Computed properties of NbMo2CrN4 (P2/m)

The starting structure is that of MoN (P6_3/mmc), with 1/4 of the Mo replaced by Cr and 1/4 of the Mo replaced by Nb in one ordered arrangement.

The geometry is from PBE (Quantum ESPRESSO, 40 Ry cutoff) under symmetry constraints. Single-point runs followed with LDA (VASP). Values from the machine-learned potential MACE-MPA-0 follow a separate relaxation.

Computing times, on virtual CPUs of a shared server
Method | k-points | One run
PBE (Quantum ESPRESSO) | 7×12×6 | 5 min on 8 CPUs
LDA (VASP) | 7×12×6 | not given
MACE-MPA-0 | n/a | under 1 s on 1 CPU
One run is the wall time to compute the 8-atom cell from scratch, at fixed geometry with those k-points, plus any analysis of its bands, orbitals and charges, which differs between methods.

A machine-learned potential finds that this structure, once disturbed, distorts and gains at least 7 meV per atom. The density of states is a broadened average over interpolated bands, and can be 20% or more from the value at the Fermi level itself. The spins were started parallel, and another order may lie lower.

Monoclinic, P2/m (No. 10), with a = 4.921 Å, b = 2.864 Å, c = 5.587 Å, β = 90.2°
N 2m (0.661, 0, 0.265), 2n (0.168, 1/2, 0.258)
Cr 1h (1/2, 1/2, 1/2)
Nb 1e (1/2, 1/2, 0)
Mo 1a (0, 0, 0), 1c (0, 0, 1/2)

Property | PBE | MACE-MPA-0 | LDA
Formation energy (eV/atom) | −0.567 | −0.508 | n/a
Spin moment per atom (μB) | 0.08 | n/a | 0.00
Volume per atom (Å³) | 9.84 | 9.86 | n/a
Bulk modulus (GPa) | n/a | 340 | n/a
Density of states at E_F (states/eV per atom) | 0.53 | n/a | 0.55

It has no band gap in PBE, and the states at the Fermi level are mainly Cr d and Mo d.

At 0 K, MACE-MPA-0 finds it unstable, with imaginary vibration at the zone centre (down to 62i cm⁻¹).